Relaxed structures: Y2Sc3InN6

One point defect at a time was put into Y2Sc3InN6: Y-on-Sc antisite (site 1 of 3); Sc vacancy (site 2 of 3); Sc vacancy (site 3 of 3). The perfect cell has 36 atoms. Its lattice was held, and the atoms relaxed.

Y2Sc3InN6 (C2), relaxed in r2SCAN+D3(BJ)-ATM:
{"group": "C2", "cell": {"a": 5.714, "b": 9.87, "c": 5.695, "beta": 109.32}, "sites": [["In", "2a", 0, 0.3366, 0], ["N", "4c", 0.2291, 0.6658, 0.7462], ["N", "4c", 0.2398, 0.8331, 0.2595], ["N", "4c", 0.2412, 0.5005, 0.2543], ["Sc", "2a", 0, 0.6662, 0], ["Sc", "2b", 0, 0.5015, 0.5], ["Sc", "2b", 0, 0.8301, 0.5], ["Y", "2a", 0, 0.999, 0], ["Y", "2b", 0, 0.1679, 0.5]]}

A neutral Y-on-Sc antisite (site 1 of 3) in Y2Sc3InN6 (C2), 36-atom cell, relaxed in r2SCAN:
36
Lattice="-0.9652 -4.9464 -5.3887 -0.9652 4.9464 -5.3887 7.6249 0 -5.3716" pbc="T T T"
N 5.772 3.297 -12.151
N 5.763 -0.001 -12.127
In 0.933 -1.627 -10.772
Y 3.819 -0.017 -10.776
Sc 6.657 1.646 -10.753
Y 6.637 4.929 -10.751
In 6.645 -1.612 -10.75
N 2.001 -3.304 -9.411
N 4.684 -1.649 -9.375
N 1.871 -0.041 -9.364
N -0.914 1.629 -9.364
N 4.867 1.638 -9.394
Y 5.711 -3.281 -8.069
Sc 2.85 -1.665 -8.11
Sc -0.028 0.006 -8.05
Sc 5.711 0.017 -8.069
Y 2.86 1.662 -8.06
Sc 5.711 3.26 -8.069
Sc -0.019 3.281 -8.045
N 3.745 -3.317 -6.79
N 0.991 -1.603 -6.823
N 3.891 3.286 -6.772
N 0.96 4.905 -6.791
N 3.867 0.009 -6.746
N 0.83 1.643 -6.744
N 6.555 1.638 -6.744
Y 1.898 -3.295 -5.383
In 4.777 -1.612 -5.388
Y 1.898 0.012 -5.383
Sc 4.764 1.646 -5.384
N -0.071 0.009 -4.02
N 5.658 -0.001 -4.011
N -0.094 3.286 -3.994
N 2.806 -1.603 -3.943
Sc 3.824 0.006 -2.716
Y 0.936 1.662 -2.706

A neutral Y-on-Sc antisite (site 1 of 3) in Y2Sc3InN6 (C2), 36-atom cell, relaxed in PBEsol:
36
Lattice="-0.9577 -4.9129 -5.3545 -0.9577 4.9129 -5.3545 7.5797 0 -5.34" pbc="T T T"
N 2.922 -1.65 -12.09
N 5.727 0.006 -12.055
N 5.749 3.273 -12.083
In 0.93 -1.617 -10.704
In 6.607 -1.605 -10.686
Y 3.798 -0.015 -10.708
Sc 6.62 1.635 -10.688
Y 6.6 4.898 -10.686
N 1.996 -3.29 -9.348
N 4.649 -1.64 -9.311
N 1.868 -0.033 -9.303
N -0.902 1.604 -9.3
N 4.843 1.617 -9.331
Sc 2.834 -1.648 -8.057
Y 5.678 -3.258 -8.02
Sc -0.026 0.012 -8.002
Sc 5.678 0.019 -8.02
Y 2.845 1.652 -8.01
Sc 5.678 3.244 -8.02
Sc -0.016 3.264 -7.997
N 3.72 -3.309 -6.754
N 0.999 -1.593 -6.788
N 3.84 0.013 -6.707
N 0.823 1.622 -6.706
N 6.513 1.617 -6.708
In 4.748 -1.605 -5.354
Sc 4.736 1.635 -5.351
Y 1.888 -3.271 -5.35
Y 1.888 0.015 -5.35
N -0.064 0.013 -3.992
N 5.629 0.006 -3.985
N -0.103 3.263 -3.964
N 2.777 -1.593 -3.911
Sc 3.802 0.012 -2.697
Y 0.932 1.652 -2.689
N 1.908 -0.033 -1.397

A neutral Y-on-Sc antisite (site 1 of 3) in Y2Sc3InN6 (C2), 36-atom cell, relaxed in r2SCAN+D3(BJ)-ATM:
36
Lattice="-0.9627 -4.9349 -5.3758 -0.9627 4.9349 -5.3758 7.6076 0 -5.3593" pbc="T T T"
N 2.919 -1.656 -12.132
N 5.75 -0.001 -12.099
N 5.759 3.29 -12.123
In 0.931 -1.625 -10.746
In 6.63 -1.61 -10.725
Y 3.81 -0.016 -10.75
Sc 6.642 1.642 -10.728
Y 6.623 4.919 -10.726
N 1.997 -3.296 -9.389
N 4.674 -1.645 -9.353
N 4.856 1.634 -9.372
N 1.867 -0.042 -9.341
N -0.912 1.626 -9.342
Sc 2.844 -1.66 -8.09
Y 5.698 -3.274 -8.05
Sc -0.027 0.005 -8.032
Sc 5.698 0.016 -8.05
Y 2.854 1.658 -8.041
Sc -0.019 3.275 -8.027
Sc 5.698 3.254 -8.05
N 3.737 -3.309 -6.774
N 0.988 -1.599 -6.807
N 0.958 4.893 -6.775
N 3.859 0.008 -6.73
N 0.828 1.639 -6.728
N 6.54 1.634 -6.728
Y 1.894 -3.287 -5.37
In 4.766 -1.61 -5.375
Y 1.894 0.013 -5.37
Sc 4.753 1.642 -5.371
N -0.07 0.008 -4.01
N 5.646 -0.001 -4.001
N -0.093 3.279 -3.985
N 2.8 -1.599 -3.934
Sc 3.816 0.005 -2.709
Y 0.934 1.658 -2.699

A neutral Sc vacancy (site 2 of 3) in Y2Sc3InN6 (C2), 36-atom cell, spin-polarized, relaxed in r2SCAN:
35
Lattice="-0.9652 -4.9464 -5.3887 -0.9652 4.9464 -5.3887 7.6249 0 -5.3716" pbc="T T T"
N 2.912 -1.648 -12.151
N 5.746 -0.002 -12.162
N 0.148 0.127 -12.044
In 0.906 -1.612 -10.792
Y 3.796 0.005 -10.766
Sc 0.943 1.64 -10.764
Sc 6.65 1.64 -10.768
N -0.892 1.522 -9.516
N 2.011 3.305 -9.481
N 4.729 -4.915 -9.391
N 2.007 -3.324 -9.385
N 4.681 -1.648 -9.381
N 1.847 -0.002 -9.37
N 4.841 1.645 -9.373
Y 5.784 -3.254 -8.1
Sc 2.845 -1.67 -8.077
Sc -0.016 -0.004 -8.08
Sc 5.698 0.037 -8.095
Sc 5.713 3.277 -8.067
Sc 2.859 -4.909 -8.048
Y 2.773 1.692 -8.043
N 3.717 -3.302 -6.77
N 1.006 -1.653 -6.779
N 3.829 0.031 -6.752
N 6.551 1.622 -6.759
N 6.547 -1.642 -6.662
N 0.859 1.522 -6.644
Y -0.94 4.877 -5.468
In -0.938 -1.612 -5.368
In 4.762 -1.612 -5.377
Sc 4.762 1.643 -5.377
Y 1.873 -0.069 -5.304
N -0.18 0.127 -4.116
N -0.073 3.293 -3.993
Y 0.949 1.603 -2.692

A neutral Sc vacancy (site 2 of 3) in Y2Sc3InN6 (C2), 36-atom cell, spin-polarized, relaxed in PBEsol:
35
Lattice="-0.9577 -4.9129 -5.3545 -0.9577 4.9129 -5.3545 7.5797 0 -5.34" pbc="T T T"
N 2.912 -1.638 -12.081
N 5.712 0.006 -12.086
N 0.145 0.132 -11.978
Y 3.776 0.013 -10.699
Sc 0.93 1.633 -10.687
N -0.881 1.498 -9.453
N 2 3.278 -9.417
N 4.709 -4.872 -9.33
N 2.002 -3.309 -9.321
N 4.641 -1.638 -9.318
N 1.841 0.006 -9.313
N 4.819 1.621 -9.306
Y 5.759 -3.23 -8.057
Sc 2.845 -4.876 -8
Sc 2.829 -1.655 -8.024
Sc -0.014 0.016 -8.029
Sc 5.665 0.037 -8.044
Y 2.751 1.683 -7.987
Sc 5.681 3.258 -8.02
N 3.691 -3.292 -6.738
N 1.017 -1.646 -6.742
N 3.801 0.041 -6.714
N 6.508 1.604 -6.723
N 6.51 -1.635 -6.627
N 0.854 1.498 -6.606
Sc -0.957 1.633 -5.372
In 1.853 3.303 -5.379
Y -0.931 4.849 -5.434
In -0.922 -1.61 -5.325
In 4.734 -1.608 -5.345
Y 1.861 -0.064 -5.271
Sc 4.734 1.634 -5.345
N -0.173 0.132 -4.081
N -0.087 3.267 -3.962
Y 0.944 1.6 -2.675

A neutral Sc vacancy (site 2 of 3) in Y2Sc3InN6 (C2), 36-atom cell, spin-polarized, relaxed in r2SCAN+D3(BJ)-ATM:
35
Lattice="-0.9627 -4.9349 -5.3758 -0.9627 4.9349 -5.3758 7.6076 0 -5.3593" pbc="T T T"
N 2.906 -1.644 -12.123
N 5.733 -0.003 -12.133
N 0.148 0.125 -12.017
In 0.905 -1.61 -10.767
Y 3.788 0.006 -10.741
Sc 0.943 1.639 -10.738
Sc 6.633 1.639 -10.744
N -0.887 1.522 -9.492
N 2.001 3.296 -9.457
N 4.719 -4.905 -9.369
N 2.002 -3.315 -9.364
N 4.67 -1.644 -9.359
N 4.83 1.641 -9.351
N 1.843 -0.003 -9.348
Y 5.772 -3.247 -8.081
Sc 2.839 -1.664 -8.058
Sc -0.016 -0.006 -8.061
Sc 5.686 0.035 -8.076
Sc 2.853 -4.9 -8.029
Y 2.767 1.688 -8.024
Sc 5.7 3.271 -8.048
N 3.709 -3.293 -6.754
N 1.004 -1.649 -6.764
N 3.82 0.03 -6.737
N 6.537 1.619 -6.741
N 6.538 -1.638 -6.649
N 0.856 1.522 -6.63
Y -0.936 4.867 -5.455
In -0.936 -1.61 -5.355
In 4.751 -1.609 -5.365
Sc 4.751 1.639 -5.365
Y 1.867 -0.068 -5.291
N -0.179 0.125 -4.105
N -0.073 3.286 -3.982
Y 0.947 1.597 -2.685

A neutral Sc vacancy (site 3 of 3) in Y2Sc3InN6 (C2), 36-atom cell, relaxed in r2SCAN:
35
Lattice="-0.9652 -4.9464 -5.3887 -0.9652 4.9464 -5.3887 7.6249 0 -5.3716" pbc="T T T"
Y 4.818 1.633 -13.477
N 5.649 -0.029 -12.057
Y 3.796 -0.026 -10.766
In 0.912 -1.586 -10.715
Y -1.878 -0.009 -10.737
Sc 0.922 1.636 -10.746
N 1.943 -0.029 -9.475
N 2.012 -3.322 -9.381
N 4.668 -1.673 -9.354
N 4.821 1.627 -9.389
N 1.823 3.314 -9.345
Y -0.016 -3.186 -8.08
Sc 5.721 0.008 -8.058
Y 2.775 1.633 -8.055
Sc 5.701 3.244 -8.096
Sc -0.016 3.26 -8.08
Sc 2.857 -1.702 -8.047
N 3.736 -3.319 -6.755
N 6.735 -1.632 -6.798
N 6.546 1.624 -6.762
N 3.89 3.273 -6.79
N 1 -4.908 -6.745
N 1.156 -1.789 -6.684
N 3.855 0 -6.739
N 0.895 1.825 -6.624
In -0.945 -1.586 -5.446
In 4.762 -1.634 -5.377
Y 1.845 -0.009 -5.424
Sc -0.954 1.636 -5.414
Sc 4.762 1.627 -5.377
N 0.038 -3.121 -4.148
N -0.223 3.158 -4.088
N -0.067 0.038 -4.027
N 5.668 0 -4.016
Sc 3.802 0.008 -2.696

A neutral Sc vacancy (site 3 of 3) in Y2Sc3InN6 (C2), 36-atom cell, relaxed in PBEsol:
35
Lattice="-0.9577 -4.9129 -5.3545 -0.9577 4.9129 -5.3545 7.5797 0 -5.34" pbc="T T T"
Y 4.791 1.623 -13.393
N 5.617 -0.021 -11.988
Y -1.864 -0.006 -10.669
Y 3.776 -0.026 -10.699
Sc 0.92 1.623 -10.678
In 0.91 -1.578 -10.649
N 1.936 -0.021 -9.411
N 2.006 -3.311 -9.319
N 4.633 -1.663 -9.292
N 4.799 1.605 -9.326
N 1.805 3.293 -9.28
Y -0.014 -3.164 -8.029
Sc 2.845 -1.687 -7.998
Sc 5.689 0.009 -8.009
Y 2.761 1.623 -8.006
Sc -0.014 3.244 -8.029
Sc 5.665 3.226 -8.046
N 6.705 -1.62 -6.764
N 3.877 3.25 -6.752
N 0.989 -4.864 -6.705
N 3.711 -3.308 -6.718
N 3.83 0.006 -6.7
N 6.504 1.602 -6.725
N 1.166 -1.775 -6.65
N 0.889 1.804 -6.588
In -0.938 -1.578 -5.41
Y 1.837 -0.006 -5.39
Sc -0.948 1.623 -5.38
In 4.734 -1.626 -5.345
Sc 4.734 1.614 -5.345
N 0.042 -3.109 -4.116
N -0.236 3.138 -4.054
N -0.058 0.049 -3.999
N 5.638 0.006 -3.989
Sc 3.779 0.009 -2.68

A neutral Sc vacancy (site 3 of 3) in Y2Sc3InN6 (C2), 36-atom cell, relaxed in r2SCAN+D3(BJ)-ATM:
35
Lattice="-0.9627 -4.9349 -5.3758 -0.9627 4.9349 -5.3758 7.6076 0 -5.3593" pbc="T T T"
Y 4.808 1.629 -13.445
N 5.639 -0.029 -12.032
In 0.911 -1.583 -10.687
Y -1.872 -0.008 -10.71
Y 3.788 -0.025 -10.741
Sc 0.922 1.631 -10.72
N 2.008 -3.314 -9.36
N 1.937 -0.029 -9.449
N 4.812 1.623 -9.367
N 4.658 -1.669 -9.332
N 1.82 3.307 -9.325
Y -0.016 -3.18 -8.061
Sc 5.689 3.239 -8.077
Sc -0.016 3.255 -8.061
Sc 2.85 -1.696 -8.029
Sc 5.708 0.007 -8.04
Y 2.768 1.629 -8.036
N 6.719 -1.628 -6.781
N 3.881 3.266 -6.773
N 0.999 -4.897 -6.73
N 3.727 -3.312 -6.739
N 1.151 -1.783 -6.668
N 3.847 -0.001 -6.724
N 6.531 1.621 -6.745
N 0.891 1.82 -6.61
In -0.942 -1.583 -5.435
In 4.751 -1.632 -5.365
Y 1.841 -0.008 -5.412
Sc -0.954 1.631 -5.402
Sc 4.751 1.623 -5.365
N 0.04 -3.115 -4.136
N -0.22 3.151 -4.078
N -0.067 0.038 -4.017
N 5.655 -0.001 -4.006
Sc 3.794 0.007 -2.69
